Relaxed structures: Hf3ZrN4

In Hf3ZrN4, a fraction x of the Zr atoms was replaced by In. Every composition used one cell of 16 atoms with 2 of these sites, and the atoms and the lattice relaxed.

Hf3InN4 (Pm-3m), relaxed in PBEsol (VASP):
{"group": "Pm-3m", "cell": {"a": 4.549}, "sites": [["Hf", "3c", 0, 0.5, 0.5], ["In", "1a", 0, 0, 0], ["N", "1b", 0.5, 0.5, 0.5], ["N", "3d", 0, 0, 0.5]]}
